Relaxed structures: SrCo2Sn2

In SrCo2Sn2, every Sn atom was replaced by Si, Ga, In or Pb. Each began in the structure of SrCo2Sn2, and the atoms and the lattice relaxed within its symmetry.

SrCo2Sn2 (I4/mmm), relaxed in r2SCAN (our DFT code):
{"group": "I4/mmm", "cell": {"a": 4.292, "c": 11.366}, "sites": [["Co", "4d", 0, 0.5, 0.25], ["Sn", "4e", 0, 0, 0.3622], ["Sr", "2a", 0, 0, 0]]}

SrCo2Sn2 (I4/mmm), relaxed in PBEsol (our DFT code):
{"group": "I4/mmm", "cell": {"a": 4.261, "c": 11.23}, "sites": [["Co", "4d", 0, 0.5, 0.25], ["Sn", "4e", 0, 0, 0.364], ["Sr", "2a", 0, 0, 0]]}

SrCo2Sn2 (I4/mmm), relaxed in LDA (VASP):
{"group": "I4/mmm", "cell": {"a": 4.222, "c": 11.14}, "sites": [["Co", "4d", 0, 0.5, 0.25], ["Sn", "4e", 0, 0, 0.3632], ["Sr", "2a", 0, 0, 0]]}

SrCo2Sn2 (I4/mmm), relaxed in HSE06 (our DFT code):
{"group": "I4/mmm", "cell": {"a": 4.323, "c": 11.101}, "sites": [["Co", "4d", 0, 0.5, 0.25], ["Sn", "4e", 0, 0, 0.3599], ["Sr", "2a", 0, 0, 0]]}

SrCo2Ga2 (I4/mmm), relaxed in HSE06 (our DFT code):
{"group": "I4/mmm", "cell": {"a": 4.249, "c": 9.966}, "sites": [["Co", "4d", 0, 0.5, 0.25], ["Ga", "4e", 0, 0, 0.3442], ["Sr", "2a", 0, 0, 0]]}

SrCo2In2 (I4/mmm), unstable to distortion according to a learned potential, relaxed in PBEsol (our DFT code):
{"group": "I4/mmm", "cell": {"a": 4.428, "c": 10.576}, "sites": [["Co", "4d", 0, 0.5, 0.25], ["In", "4e", 0, 0, 0.3599], ["Sr", "2a", 0, 0, 0]]}

SrCo2In2 (I4/mmm), unstable to distortion according to a learned potential, relaxed in HSE06 (our DFT code):
{"group": "I4/mmm", "cell": {"a": 4.588, "c": 10.123}, "sites": [["Co", "4d", 0, 0.5, 0.25], ["In", "4e", 0, 0, 0.3511], ["Sr", "2a", 0, 0, 0]]}

SrCo2Pb2 (I4/mmm), relaxed in PBEsol (our DFT code):
{"group": "I4/mmm", "cell": {"a": 4.309, "c": 11.735}, "sites": [["Co", "4d", 0, 0.5, 0.25], ["Pb", "4e", 0, 0, 0.3649], ["Sr", "2a", 0, 0, 0]]}

SrCo2Pb2 (I4/mmm), relaxed in LDA (VASP):
{"group": "I4/mmm", "cell": {"a": 4.255, "c": 11.633}, "sites": [["Co", "4d", 0, 0.5, 0.25], ["Pb", "4e", 0, 0, 0.3641], ["Sr", "2a", 0, 0, 0]]}

SrCo2Pb2 (I4/mmm), relaxed in HSE06 (our DFT code):
{"group": "I4/mmm", "cell": {"a": 4.403, "c": 11.469}, "sites": [["Co", "4d", 0, 0.5, 0.25], ["Pb", "4e", 0, 0, 0.3608], ["Sr", "2a", 0, 0, 0]]}

SrCo2Pb2 (I4/mmm), held on the lattice of SrCo2Sn2, relaxed in r2SCAN (our DFT code):
{"group": "I4/mmm", "cell": {"a": 4.292, "c": 11.366}, "sites": [["Co", "4d", 0, 0.5, 0.25], ["Pb", "4e", 0, 0, 0.3658], ["Sr", "2a", 0, 0, 0]]}

SrCo2Pb2 (I4/mmm), held on the lattice of SrCo2Sn2, relaxed in PBEsol (our DFT code):
{"group": "I4/mmm", "cell": {"a": 4.261, "c": 11.23}, "sites": [["Co", "4d", 0, 0.5, 0.25], ["Pb", "4e", 0, 0, 0.367], ["Sr", "2a", 0, 0, 0]]}

SrCo2Pb2 (I4/mmm), held on the lattice of SrCo2Sn2, relaxed in HSE06 (our DFT code):
{"group": "I4/mmm", "cell": {"a": 4.324, "c": 11.098}, "sites": [["Co", "4d", 0, 0.5, 0.25], ["Pb", "4e", 0, 0, 0.3638], ["Sr", "2a", 0, 0, 0]]}
